Relaxed structures: Y3Sc2GaN6

One point defect at a time was put into Y3Sc2GaN6: N vacancy (next to 1 Sc and 5 Y); Y vacancy (site 2 of 3); Sc-on-Y antisite (site 2 of 3). The perfect cell has 36 atoms. Its lattice was held, and the atoms relaxed.

Y3Sc2GaN6 (Cm), relaxed in r2SCAN+SOC:
{"group": "Cm", "cell": {"a": 14.509, "b": 3.338, "c": 6.74, "beta": 103.76}, "sites": [["Ga", "2a", 0.3541, 0, 0.6212], ["N", "2a", 0.1532, 0, 0.5777], ["N", "2a", 0.1678, 0, 0.088], ["N", "2a", 0.3329, 0.5, 0.963], ["N", "2a", 0.3371, 0.5, 0.4468], ["N", "2a", 0.4912, 0, 0.735], ["N", "2a", 0.4925, 0, 0.2589], ["Sc", "2a", 0.0017, 0, 0.4916], ["Sc", "2a", 0.3349, 0, 0.1574], ["Y", "2a", 0.1685, 0.5, 0.3379], ["Y", "2a", 0.1731, 0.5, 0.8305], ["Y", "2a", 0.493, 0.5, 0.992]]}

A neutral N vacancy (next to 1 Sc and 5 Y) in Y3Sc2GaN6 (Cm), 36-atom cell, relaxed in r2SCAN:
35
Lattice="-1.5652 -3.3383 6.5569 -5.6899 -1.6692 -6.5148 7.2551 -5.0075 -0.0422" pbc="T T T"
Sc -1.105 -4.985 -5.483
N 1.068 -5.018 -4.868
Y -3.796 -3.38 -4.278
N -1.487 -3.344 -3.643
Sc 0.82 -6.668 -3.35
N 2.92 -6.688 -2.771
N -4.35 -4.992 -2.733
Ga -1.526 -5.01 -2.452
Ga -1.539 -1.677 -2.502
N 0.297 -8.356 -1.751
N 0.298 -5.003 -1.745
Y 2.745 -5.009 -1.1
Y -4.48 -3.301 -1.108
N 4.854 -5.007 -0.253
N -2.384 -6.652 -0.216
N -2.383 -3.364 -0.224
Y 7.051 -5.008 -0.117
Y -0.08 -3.315 -0.053
Y -0.081 -6.698 -0.05
N 2.299 -6.695 0.567
N 2.299 -3.32 0.562
Sc 4.588 -6.701 1.021
Sc -2.529 -5.005 1.09
N -0.486 -5.008 1.693
N -0.496 -1.659 1.686
Y 1.902 -5.006 2.187
Y 1.897 -8.303 2.26
N 4.195 -5.001 2.901
N -3.05 -3.339 2.905
Sc -0.758 -6.687 3.238
Sc -0.748 -3.337 3.243
N 1.337 -6.682 3.779
Ga 4.186 -6.666 4.01
N -1.282 -5.003 4.797
Y 1.23 -5.045 5.389

A neutral N vacancy (next to 1 Sc and 5 Y) in Y3Sc2GaN6 (Cm), 36-atom cell, relaxed in PBEsol:
35
Lattice="-1.5425 -3.315 6.4849 -5.6532 -1.6575 -6.4541 7.1957 -4.9725 -0.0308" pbc="T T T"
Sc -1.101 -4.949 -5.411
N 1.053 -4.983 -4.819
Y -3.764 -3.354 -4.244
N -1.475 -3.315 -3.627
Sc 0.795 -6.62 -3.308
N 2.904 -6.644 -2.735
N -4.308 -4.954 -2.716
Ga -1.571 -4.973 -2.37
Ga -1.577 -1.668 -2.43
N 0.304 -8.298 -1.733
N 0.303 -4.968 -1.727
Y 2.715 -4.974 -1.089
Y -4.456 -3.28 -1.105
N 4.828 -4.974 -0.276
N -2.354 -3.346 -0.26
N -2.356 -6.601 -0.247
Y 7.008 -4.973 -0.107
Y -0.065 -3.293 -0.052
Y -0.068 -6.649 -0.048
N 2.288 -6.648 0.561
N 2.29 -3.297 0.555
Sc 4.556 -6.654 1.028
Sc -2.504 -4.97 1.092
N -0.477 -4.973 1.67
N -0.488 -1.648 1.662
Y 1.892 -8.246 2.234
Y 1.897 -4.971 2.164
N -3.015 -3.319 2.849
N 4.17 -4.965 2.861
Sc -0.758 -6.642 3.207
Sc -0.746 -3.312 3.209
N 1.342 -6.637 3.738
Ga 4.11 -6.619 4.019
N -1.25 -4.968 4.746
Y 1.218 -5.009 5.33

A neutral N vacancy (next to 1 Sc and 5 Y) in Y3Sc2GaN6 (Cm), 36-atom cell, relaxed in r2SCAN+SOC:
35
Lattice="-1.5651 -3.3382 6.5559 -5.6894 -1.6691 -6.5136 7.2545 -5.0073 -0.0423" pbc="T T T"
Sc -1.105 -4.984 -5.482
N 1.068 -5.017 -4.867
Y -3.795 -3.38 -4.277
N -1.487 -3.344 -3.643
Sc 0.82 -6.667 -3.35
N 2.922 -6.688 -2.77
N -4.352 -4.992 -2.732
Ga -1.524 -5.011 -2.451
Ga -1.539 -1.678 -2.504
N 0.297 -8.356 -1.751
N 0.298 -5.003 -1.745
Y 2.745 -5.009 -1.1
Y -4.479 -3.301 -1.108
N 4.853 -5.006 -0.252
N -2.383 -6.651 -0.217
N -2.383 -3.364 -0.223
Y 7.05 -5.008 -0.117
Y -0.08 -3.315 -0.053
Y -0.08 -6.698 -0.05
N 2.299 -6.695 0.567
N 2.299 -3.32 0.562
Sc 4.587 -6.701 1.02
Sc -2.529 -5.004 1.09
N -0.486 -5.008 1.692
N -0.496 -1.659 1.685
Y 1.902 -5.006 2.188
Y 1.897 -8.302 2.26
N 4.194 -5 2.9
N -3.05 -3.338 2.905
Sc -0.758 -6.687 3.237
Sc -0.748 -3.337 3.243
N 1.336 -6.682 3.779
Ga 4.187 -6.666 4.01
N -1.283 -5.003 4.796
Y 1.229 -5.045 5.388

A neutral Sc-on-Y antisite (site 2 of 3) in Y3Sc2GaN6 (Cm), 36-atom cell, relaxed in r2SCAN:
36
Lattice="-1.5652 -3.3383 6.5569 -5.6899 -1.6692 -6.5148 7.2551 -5.0075 -0.0422" pbc="T T T"
Sc -1.093 -5.022 -5.553
N 1.047 -5.017 -4.862
Y -3.775 -3.336 -4.311
N -1.506 -3.326 -3.606
Sc 0.82 -6.658 -3.316
N 2.908 -6.617 -2.718
N -4.366 -5.006 -2.745
Ga -1.531 -5.006 -2.491
Ga -1.556 -1.644 -2.444
N 0.287 -8.343 -1.737
N 0.286 -5.008 -1.746
Sc 2.805 -5.012 -1.108
Y -4.474 -3.319 -1.077
N 4.832 -5.013 -0.374
N -2.367 -6.675 -0.221
N -2.364 -3.341 -0.215
Y -0.081 -6.668 -0.057
Y 7.168 -5.007 -0.091
Y -0.082 -3.349 -0.063
N 2.318 -6.635 0.529
N 2.322 -3.378 0.537
N -4.973 -5.008 0.615
Sc 4.601 -6.669 0.978
Sc -2.641 -5.008 1.062
N -0.499 -5.015 1.705
N -0.506 -1.654 1.692
Y 1.918 -8.342 2.237
Y 1.917 -5.013 2.189
N 4.192 -5.015 2.893
N -3.052 -3.336 2.926
Sc -0.749 -6.694 3.245
Sc -0.746 -3.338 3.222
N 1.326 -6.738 3.839
Ga 4.156 -6.694 4.047
N -1.284 -5.008 4.823
Y 1.216 -5.027 5.429

A neutral Sc-on-Y antisite (site 2 of 3) in Y3Sc2GaN6 (Cm), 36-atom cell, relaxed in PBEsol:
36
Lattice="-1.5425 -3.315 6.4849 -5.6532 -1.6575 -6.4541 7.1957 -4.9725 -0.0308" pbc="T T T"
Sc -1.087 -4.991 -5.49
N 1.032 -4.983 -4.818
Y -3.742 -3.314 -4.273
N -1.492 -3.3 -3.582
Sc 0.795 -6.616 -3.28
N 2.895 -6.57 -2.685
N -4.328 -4.971 -2.722
Ga -1.559 -4.969 -2.426
Ga -1.61 -1.615 -2.354
N 0.297 -8.285 -1.72
N 0.307 -4.974 -1.725
Sc 2.756 -4.978 -1.103
Y -4.445 -3.297 -1.078
N 4.807 -4.982 -0.415
N -2.339 -6.632 -0.25
N -2.336 -3.317 -0.241
Y -0.068 -6.623 -0.056
Y 7.127 -4.973 -0.079
Y -0.068 -3.325 -0.061
N 2.304 -6.587 0.524
N 2.31 -3.357 0.533
N -4.926 -4.974 0.599
Sc 4.569 -6.625 0.989
Sc -2.614 -4.974 1.066
N -0.491 -4.981 1.68
N -0.497 -1.642 1.667
Y 1.911 -8.282 2.208
Y 1.91 -4.979 2.169
N 4.17 -4.979 2.852
N -3.019 -3.309 2.87
Sc -0.754 -6.641 3.211
Sc -0.75 -3.315 3.194
N 1.331 -6.691 3.8
Ga 4.072 -6.655 4.069
N -1.253 -4.972 4.769
Y 1.208 -4.991 5.369

A neutral Sc-on-Y antisite (site 2 of 3) in Y3Sc2GaN6 (Cm), 36-atom cell, relaxed in r2SCAN+SOC:
36
Lattice="-1.5651 -3.3382 6.5559 -5.6894 -1.6691 -6.5136 7.2545 -5.0073 -0.0423" pbc="T T T"
Sc -1.093 -5.022 -5.552
N 1.047 -5.017 -4.861
Y -3.775 -3.336 -4.31
N -1.506 -3.326 -3.606
Sc 0.82 -6.658 -3.316
N 2.908 -6.617 -2.718
N -4.365 -5.006 -2.744
Ga -1.532 -5.006 -2.49
Ga -1.556 -1.644 -2.443
N 0.287 -8.343 -1.736
N 0.286 -5.008 -1.746
Sc 2.805 -5.012 -1.107
Y -4.474 -3.319 -1.077
N 4.832 -5.013 -0.374
N -2.366 -6.675 -0.222
N -2.363 -3.341 -0.216
Y -0.081 -6.668 -0.057
Y 7.168 -5.007 -0.091
Y -0.082 -3.349 -0.063
N 2.318 -6.634 0.529
N 2.322 -3.378 0.537
N -4.972 -5.008 0.615
Sc 4.6 -6.669 0.978
Sc -2.641 -5.008 1.062
N -0.499 -5.015 1.704
N -0.506 -1.654 1.692
Y 1.918 -8.342 2.237
Y 1.916 -5.013 2.189
N 4.192 -5.014 2.892
N -3.052 -3.336 2.926
Sc -0.749 -6.694 3.245
Sc -0.746 -3.338 3.222
N 1.327 -6.737 3.838
Ga 4.154 -6.693 4.048
N -1.283 -5.008 4.822
Y 1.216 -5.027 5.428
